Relaxed structures: Sc2Se2Te

Biaxial strain was applied to a sheet of Sc2Se2Te in its plane. Positive strain is tensile. Only the atoms relaxed in the strained cells.

A sheet of Sc2Se2Te, relaxed in PBEsol (GPAW):
5
Lattice="3.932 0 0 -1.966 3.4052 0 0 0 19.5492" pbc="T T F"
Se 0 2.27 6.553
Sc 1.966 1.135 7.813
Te 0 0 9.775
Sc 0 2.27 11.736
Se 1.966 1.135 12.996

A sheet of Sc2Se2Te, +1.2% biaxial strain in its plane, relaxed in PBEsol (GPAW):
5
Lattice="3.9791 0 0 -1.9896 3.446 0 0 0 19.5492" pbc="T T F"
Se 0 2.297 6.596
Sc 1.99 1.149 7.826
Te 0 0 9.775
Sc 0 2.297 11.723
Se 1.99 1.149 12.954

A sheet of Sc2Se2Te, +2.4% biaxial strain in its plane, relaxed in PBEsol (GPAW):
5
Lattice="4.0263 0 0 -2.0131 3.4869 0 0 0 19.5492" pbc="T T F"
Se 0 2.325 6.638
Sc 2.013 1.162 7.838
Te 0 0 9.775
Sc 0 2.325 11.711
Se 2.013 1.162 12.912

A sheet of Sc2Se2Te, +3.6% biaxial strain in its plane, relaxed in PBEsol (GPAW):
5
Lattice="4.0735 0 0 -2.0367 3.5277 0 0 0 19.5492" pbc="T T F"
Se 0 2.352 6.68
Sc 2.037 1.176 7.85
Te 0 0 9.775
Sc 0 2.352 11.699
Se 2.037 1.176 12.869
